Relaxed structures: Ta5Pd2

Biaxial strain was applied to Ta5Pd2 in the (001) plane. Positive strain is tensile. The atoms and the rest of the lattice relaxed, so that the only stress is the imposed one.

Ta5Pd2 (I4/mmm), relaxed in OFR2 (VASP):
{"group": "I4/mmm", "cell": {"a": 3.275, "c": 21.985}, "sites": [["Pd", "4e", 0, 0, 0.2859], ["Ta", "2a", 0, 0, 0], ["Ta", "4e", 0, 0, 0.1509], ["Ta", "4e", 0, 0, 0.4257]]}

Ta5Pd2 (I4/mmm), +0.8% biaxial strain in the (001) plane, relaxed in r2SCAN (our DFT code):
{"group": "I4/mmm", "cell": {"a": 3.311, "c": 21.941}, "sites": [["Pd", "4e", 0, 0, 0.2861], ["Ta", "2a", 0, 0, 0], ["Ta", "4e", 0, 0, 0.1508], ["Ta", "4e", 0, 0, 0.4258]]}

Ta5Pd2 (I4/mmm), +0.8% biaxial strain in the (001) plane, relaxed in PBEsol (our DFT code):
{"group": "I4/mmm", "cell": {"a": 3.297, "c": 21.722}, "sites": [["Pd", "4e", 0, 0, 0.2858], ["Ta", "2a", 0, 0, 0], ["Ta", "4e", 0, 0, 0.1509], ["Ta", "4e", 0, 0, 0.4256]]}

Ta5Pd2 (I4/mmm), +0.8% biaxial strain in the (001) plane, relaxed in OFR2 (VASP):
{"group": "I4/mmm", "cell": {"a": 3.301, "c": 21.783}, "sites": [["Pd", "4e", 0, 0, 0.2858], ["Ta", "2a", 0, 0, 0], ["Ta", "4e", 0, 0, 0.151], ["Ta", "4e", 0, 0, 0.4257]]}

Ta5Pd2 (I4/mmm), +0.8% biaxial strain in the (001) plane, relaxed in HSE06 (our DFT code):
{"group": "I4/mmm", "cell": {"a": 3.307, "c": 22.045}, "sites": [["Pd", "4e", 0, 0, 0.2862], ["Ta", "2a", 0, 0, 0], ["Ta", "4e", 0, 0, 0.1512], ["Ta", "4e", 0, 0, 0.4259]]}

Ta5Pd2 (I4/mmm), +1.6% biaxial strain in the (001) plane, relaxed in r2SCAN (our DFT code):
{"group": "I4/mmm", "cell": {"a": 3.337, "c": 21.736}, "sites": [["Pd", "4e", 0, 0, 0.2861], ["Ta", "2a", 0, 0, 0], ["Ta", "4e", 0, 0, 0.1508], ["Ta", "4e", 0, 0, 0.4258]]}

Ta5Pd2 (I4/mmm), +1.6% biaxial strain in the (001) plane, relaxed in PBEsol (our DFT code):
{"group": "I4/mmm", "cell": {"a": 3.323, "c": 21.522}, "sites": [["Pd", "4e", 0, 0, 0.2858], ["Ta", "2a", 0, 0, 0], ["Ta", "4e", 0, 0, 0.1509], ["Ta", "4e", 0, 0, 0.4257]]}

Ta5Pd2 (I4/mmm), +1.6% biaxial strain in the (001) plane, relaxed in OFR2 (VASP):
{"group": "I4/mmm", "cell": {"a": 3.327, "c": 21.579}, "sites": [["Pd", "4e", 0, 0, 0.2857], ["Ta", "2a", 0, 0, 0], ["Ta", "4e", 0, 0, 0.151], ["Ta", "4e", 0, 0, 0.4257]]}

Ta5Pd2 (I4/mmm), +1.6% biaxial strain in the (001) plane, relaxed in HSE06 (our DFT code):
{"group": "I4/mmm", "cell": {"a": 3.333, "c": 21.846}, "sites": [["Pd", "4e", 0, 0, 0.286], ["Ta", "2a", 0, 0, 0], ["Ta", "4e", 0, 0, 0.1515], ["Ta", "4e", 0, 0, 0.4258]]}

Ta5Pd2 (I4/mmm), +2.4% biaxial strain in the (001) plane, relaxed in r2SCAN (our DFT code):
{"group": "I4/mmm", "cell": {"a": 3.364, "c": 21.527}, "sites": [["Pd", "4e", 0, 0, 0.2861], ["Ta", "2a", 0, 0, 0], ["Ta", "4e", 0, 0, 0.1508], ["Ta", "4e", 0, 0, 0.426]]}

Ta5Pd2 (I4/mmm), +2.4% biaxial strain in the (001) plane, relaxed in PBEsol (our DFT code):
{"group": "I4/mmm", "cell": {"a": 3.349, "c": 21.319}, "sites": [["Pd", "4e", 0, 0, 0.2858], ["Ta", "2a", 0, 0, 0], ["Ta", "4e", 0, 0, 0.1508], ["Ta", "4e", 0, 0, 0.4258]]}

Ta5Pd2 (I4/mmm), +2.4% biaxial strain in the (001) plane, relaxed in OFR2 (VASP):
{"group": "I4/mmm", "cell": {"a": 3.353, "c": 21.369}, "sites": [["Pd", "4e", 0, 0, 0.2857], ["Ta", "2a", 0, 0, 0], ["Ta", "4e", 0, 0, 0.1509], ["Ta", "4e", 0, 0, 0.4258]]}

Ta5Pd2 (I4/mmm), +2.4% biaxial strain in the (001) plane, relaxed in HSE06 (our DFT code):
{"group": "I4/mmm", "cell": {"a": 3.359, "c": 21.603}, "sites": [["Pd", "4e", 0, 0, 0.286], ["Ta", "2a", 0, 0, 0], ["Ta", "4e", 0, 0, 0.1516], ["Ta", "4e", 0, 0, 0.4262]]}

Ta5Pd2 (I4/mmm), +2.4% biaxial strain in the (001) plane, other dimensions held, relaxed in r2SCAN (our DFT code):
{"group": "I4/mmm", "cell": {"a": 3.364, "c": 22.152}, "sites": [["Pd", "4e", 0, 0, 0.2868], ["Ta", "2a", 0, 0, 0], ["Ta", "4e", 0, 0, 0.1505], ["Ta", "4e", 0, 0, 0.426]]}

Ta5Pd2 (I4/mmm), +2.4% biaxial strain in the (001) plane, other dimensions held, relaxed in PBEsol (our DFT code):
{"group": "I4/mmm", "cell": {"a": 3.349, "c": 21.918}, "sites": [["Pd", "4e", 0, 0, 0.2863], ["Ta", "2a", 0, 0, 0], ["Ta", "4e", 0, 0, 0.1508], ["Ta", "4e", 0, 0, 0.4257]]}

Ta5Pd2 (I4/mmm), +2.4% biaxial strain in the (001) plane, other dimensions held, relaxed in OFR2 (VASP):
{"group": "I4/mmm", "cell": {"a": 3.353, "c": 21.986}, "sites": [["Pd", "4e", 0, 0, 0.2864], ["Ta", "2a", 0, 0, 0], ["Ta", "4e", 0, 0, 0.1508], ["Ta", "4e", 0, 0, 0.4258]]}

Ta5Pd2 (I4/mmm), +2.4% biaxial strain in the (001) plane, other dimensions held, relaxed in HSE06 (our DFT code):
{"group": "I4/mmm", "cell": {"a": 3.359, "c": 22.24}, "sites": [["Pd", "4e", 0, 0, 0.2868], ["Ta", "2a", 0, 0, 0], ["Ta", "4e", 0, 0, 0.151], ["Ta", "4e", 0, 0, 0.426]]}
